Hg2Pb2SSeTe2 (Cmm2)

This crystal was modelled from Cd4SSeTe2 (P-42m; itself made from Cd2SeTe by substitution) by replacing 50% of the Cd by Hg in an ordered pattern, then replacing Cd by Pb.

The geometry is from r2SCAN (our DFT code, 500 eV cutoff) under symmetry constraints. Single-point runs followed with the hybrid HSE06 (VASP). Values from PBEsol (our DFT code) and the machine-learned potential PET-OMAD-S follow a separate relaxation.

Computing times, on virtual CPUs of a shared Intel Xeon server
Method | k-points | One run
r2SCAN (our DFT code) | 4×4×4 | 2.5 min on 1 CPU
r2SCAN (VASP) | 4×4×4 | not given
PBEsol (our DFT code) | 4×4×4 | 80 s on 1 CPU
revTPSS (VASP) | 4×4×4 | not given
TASK (VASP) | 4×4×4 | not given
sX-LDA (VASP) | 2×2×2 | not given
HSE06 (VASP) | 2×2×2 | not given
PET-OMAD-S | n/a | under 1 s on 1 CPU
One run is the wall time to compute the 8-atom cell from scratch, at fixed geometry with those k-points, plus any analysis of its bands, orbitals and charges, which differs between methods.

A machine-learned potential finds that this structure, once disturbed, distorts and gains at least 48 meV per atom. Spin-orbit coupling is left out of the properties listed below, though the crystal holds Hg, Pb and Te. The formation energy's elemental references include the S8 molecule.

Method | Band gap (eV) | Formation energy (eV/atom) | Volume per atom (Å³) | Highest TO phonon at Γ (cm⁻¹)
r2SCAN | 0.18 | −0.246 | 36.49 | 218
HSE06 | 0.53 | n/a | n/a | n/a
PBEsol | 0.00 | −0.143 | 35.44 | 228
PET-OMAD-S | n/a | −0.158 | 35.23 | 220

Local-orbital optB88-vdW in the program CP2K has no result, as its relaxation didn't settle in 14 steps.

At 0 K, r2SCAN finds a vibration that is very soft or unstable.

data_Hg2Pb2SSeTe2
_symmetry_space_group_name_H-M 'Cmm2'
_symmetry_Int_Tables_number 35
_cell_length_a 8.957
_cell_length_b 9.861
_cell_length_c 6.61
_cell_angle_alpha 90
_cell_angle_beta 90
_cell_angle_gamma 90
loop_
_atom_site_label
_atom_site_fract_x
_atom_site_fract_y
_atom_site_fract_z
S1 0 0.5 0.0284
Se1 0 0 0.0134
Hg1 0.255 0 0.2343
Pb1 0 0.2574 0.786
Te1 0.25 0.25 0.4588

Hg has 1 S at 2.58, 1 Se at 2.71 and 2 Te at 2.88 Å.